Relaxed structures: Na2O

A uniaxial stress strained Na2O along [100]. Positive strain is tensile. The atoms and the rest of the lattice relaxed, so that the only stress is the imposed one.

Na2O (Pnma), +1% uniaxial strain along [100], relaxed in PBE:
{"group": "Pnma", "cell": {"a": 6.188, "b": 3.748, "c": 7.124}, "sites": [["Na", "4c", 0.0106, 0.25, 0.8407], ["Na", "4c", 0.1422, 0.25, 0.4193], ["O", "4c", 0.2474, 0.75, 0.6015]]}

Na2O (Pnma), +2% uniaxial strain along [100], relaxed in PBE:
{"group": "Pnma", "cell": {"a": 6.249, "b": 3.741, "c": 7.102}, "sites": [["Na", "4c", 0.0125, 0.25, 0.8403], ["Na", "4c", 0.1427, 0.25, 0.42], ["O", "4c", 0.2467, 0.75, 0.6021]]}

Na2O (Pnma), +3% uniaxial strain along [100], relaxed in PBE:
{"group": "Pnma", "cell": {"a": 6.311, "b": 3.735, "c": 7.08}, "sites": [["Na", "4c", 0.0145, 0.25, 0.8398], ["Na", "4c", 0.1432, 0.25, 0.4208], ["O", "4c", 0.246, 0.75, 0.6029]]}

Na2O (Pnma), +3% uniaxial strain along [100], other dimensions held, relaxed in PBE:
{"group": "Pnma", "cell": {"a": 6.311, "b": 3.755, "c": 7.146}, "sites": [["Na", "4c", 0.0113, 0.25, 0.8417], ["Na", "4c", 0.1424, 0.25, 0.4198], ["O", "4c", 0.2473, 0.75, 0.6013]]}
